Relaxed structures: InAl3P2As2

Hydrostatic pressure was applied to InAl3P2As2. The atoms and the lattice relaxed at each pressure.

InAl3P2As2 (R3m), relaxed in PBE+D3 (SIESTA):
{"group": "R3m", "cell": {"a": 4.05, "c": 79.344}, "sites": [["Al", "3a", 0, 0, 0.1238], ["Al", "3a", 0, 0, 0.2487], ["Al", "3a", 0, 0, 0.6238], ["Al", "3a", 0, 0, 0.7513], ["Al", "3a", 0, 0, 0.8763], ["Al", "3a", 0, 0, 0.9989], ["As", "3a", 0, 0, 0.3425], ["As", "3a", 0, 0, 0.4675], ["As", "3a", 0, 0, 0.5925], ["As", "3a", 0, 0, 0.9676], ["In", "3a", 0, 0, 0.376], ["In", "3a", 0, 0, 0.501], ["P", "3a", 0, 0, 0.0937], ["P", "3a", 0, 0, 0.2186], ["P", "3a", 0, 0, 0.7214], ["P", "3a", 0, 0, 0.8464]]}

InAl3P2As2 (R3m), at 1 GPa, relaxed in PBEsol (VASP):
{"group": "R3m", "cell": {"a": 3.998, "c": 78.272}, "sites": [["Al", "3a", 0, 0, 0.1239], ["Al", "3a", 0, 0, 0.2488], ["Al", "3a", 0, 0, 0.6239], ["Al", "3a", 0, 0, 0.7512], ["Al", "3a", 0, 0, 0.8762], ["Al", "3a", 0, 0, 0.999], ["As", "3a", 0, 0, 0.3426], ["As", "3a", 0, 0, 0.4676], ["As", "3a", 0, 0, 0.5926], ["As", "3a", 0, 0, 0.9677], ["In", "3a", 0, 0, 0.376], ["In", "3a", 0, 0, 0.5009], ["P", "3a", 0, 0, 0.0937], ["P", "3a", 0, 0, 0.2186], ["P", "3a", 0, 0, 0.7213], ["P", "3a", 0, 0, 0.8462]]}

InAl3P2As2 (R3m), at 1 GPa, relaxed in PBE+D3 (SIESTA):
{"group": "R3m", "cell": {"a": 4.032, "c": 78.988}, "sites": [["Al", "3a", 0, 0, 0.0012], ["Al", "3a", 0, 0, 0.1237], ["Al", "3a", 0, 0, 0.2487], ["Al", "3a", 0, 0, 0.3762], ["Al", "3a", 0, 0, 0.7513], ["Al", "3a", 0, 0, 0.8762], ["As", "3a", 0, 0, 0.0324], ["As", "3a", 0, 0, 0.4075], ["As", "3a", 0, 0, 0.5325], ["As", "3a", 0, 0, 0.6575], ["In", "3a", 0, 0, 0.499], ["In", "3a", 0, 0, 0.624], ["P", "3a", 0, 0, 0.1536], ["P", "3a", 0, 0, 0.2786], ["P", "3a", 0, 0, 0.7814], ["P", "3a", 0, 0, 0.9063]]}

InAl3P2As2 (R3m), at 2 GPa, relaxed in PBEsol (VASP):
{"group": "R3m", "cell": {"a": 3.981, "c": 77.95}, "sites": [["Al", "3a", 0, 0, 0.001], ["Al", "3a", 0, 0, 0.1238], ["Al", "3a", 0, 0, 0.2487], ["Al", "3a", 0, 0, 0.3761], ["Al", "3a", 0, 0, 0.7512], ["Al", "3a", 0, 0, 0.8761], ["As", "3a", 0, 0, 0.0323], ["As", "3a", 0, 0, 0.4074], ["As", "3a", 0, 0, 0.5324], ["As", "3a", 0, 0, 0.6574], ["In", "3a", 0, 0, 0.4991], ["In", "3a", 0, 0, 0.624], ["P", "3a", 0, 0, 0.1538], ["P", "3a", 0, 0, 0.2787], ["P", "3a", 0, 0, 0.7814], ["P", "3a", 0, 0, 0.9064]]}

InAl3P2As2 (R3m), at 2 GPa, relaxed in PBE+D3 (SIESTA):
{"group": "R3m", "cell": {"a": 4.014, "c": 78.648}, "sites": [["Al", "3a", 0, 0, 0.1238], ["Al", "3a", 0, 0, 0.2487], ["Al", "3a", 0, 0, 0.6238], ["Al", "3a", 0, 0, 0.7514], ["Al", "3a", 0, 0, 0.8763], ["Al", "3a", 0, 0, 0.9988], ["As", "3a", 0, 0, 0.3425], ["As", "3a", 0, 0, 0.4675], ["As", "3a", 0, 0, 0.5925], ["As", "3a", 0, 0, 0.9676], ["In", "3a", 0, 0, 0.376], ["In", "3a", 0, 0, 0.5009], ["P", "3a", 0, 0, 0.0937], ["P", "3a", 0, 0, 0.2186], ["P", "3a", 0, 0, 0.7214], ["P", "3a", 0, 0, 0.8464]]}

InAl3P2As2 (R3m), at 4 GPa, relaxed in PBEsol (VASP):
{"group": "R3m", "cell": {"a": 3.951, "c": 77.353}, "sites": [["Al", "3a", 0, 0, 0.0011], ["Al", "3a", 0, 0, 0.1237], ["Al", "3a", 0, 0, 0.2487], ["Al", "3a", 0, 0, 0.3761], ["Al", "3a", 0, 0, 0.7512], ["Al", "3a", 0, 0, 0.8761], ["As", "3a", 0, 0, 0.0323], ["As", "3a", 0, 0, 0.4074], ["As", "3a", 0, 0, 0.5324], ["As", "3a", 0, 0, 0.6574], ["In", "3a", 0, 0, 0.4991], ["In", "3a", 0, 0, 0.6241], ["P", "3a", 0, 0, 0.1537], ["P", "3a", 0, 0, 0.2787], ["P", "3a", 0, 0, 0.7814], ["P", "3a", 0, 0, 0.9064]]}

InAl3P2As2 (R3m), at 4 GPa, relaxed in PBE+D3 (SIESTA):
{"group": "R3m", "cell": {"a": 3.981, "c": 78.02}, "sites": [["Al", "3a", 0, 0, 0.0012], ["Al", "3a", 0, 0, 0.1236], ["Al", "3a", 0, 0, 0.2486], ["Al", "3a", 0, 0, 0.3762], ["Al", "3a", 0, 0, 0.7513], ["Al", "3a", 0, 0, 0.8762], ["As", "3a", 0, 0, 0.0324], ["As", "3a", 0, 0, 0.4075], ["As", "3a", 0, 0, 0.5325], ["As", "3a", 0, 0, 0.6575], ["In", "3a", 0, 0, 0.4991], ["In", "3a", 0, 0, 0.624], ["P", "3a", 0, 0, 0.1536], ["P", "3a", 0, 0, 0.2785], ["P", "3a", 0, 0, 0.7814], ["P", "3a", 0, 0, 0.9064]]}
